Hexagonal ReSeTe from first principles

This crystal was modelled from MoSeTe (P-6m2; itself made from MoSe2 by substitution) by replacing Mo by Re.

Method
Structure relaxed by PBE+D3(BJ) in the program VASP.

Computing times, on virtual CPUs of a shared server
Method | k-points | One run
PBE+D3(BJ) (VASP) | 13×13×3 | not given
MS2 (GPAW) | 13×13×3 | 3 min on 8 CPUs
One run is the wall time to compute the 6-atom cell from scratch, at fixed geometry with those k-points, plus any analysis of its bands, orbitals and charges, which differs between methods.

A machine-learned potential finds that this structure, once disturbed, distorts and gains at least 79 meV per atom. The density of states is a broadened average over interpolated bands, and can be 20% or more from the value at the Fermi level itself. Bulk ReSeTe was computed with parallel spins. At its relaxed geometry under PBE+D3(BJ), the lower of two antiparallel starts ends within 15 meV per magnetic atom, so the true order is left open.

Properties
Property | PBE+D3(BJ)
Formation energy (eV/atom) | 0.072
Spin moment per atom (μB) | 0.09
Volume per atom (Å³) | 21.67
Density of states at E_F (states/eV per atom) | 0.87

It has no band gap in PBE+D3(BJ), and the states at the Fermi level are mainly Re d.

Stability
In PBE+D3(BJ) it is unstable against its elements.

Structure
The crystal is hexagonal (P-6m2). Its primitive cell in extended XYZ format, in Å:
6
Lattice="3.4054 0 0 -1.7027 2.9491 0 0 0 12.9478" pbc="T T T"
Se 0 1.966 1.58
Se 0 1.966 11.368
Re 0 1.966 6.474
Re 0 0 0
Te 0 0 8.328
Te 0 0 4.62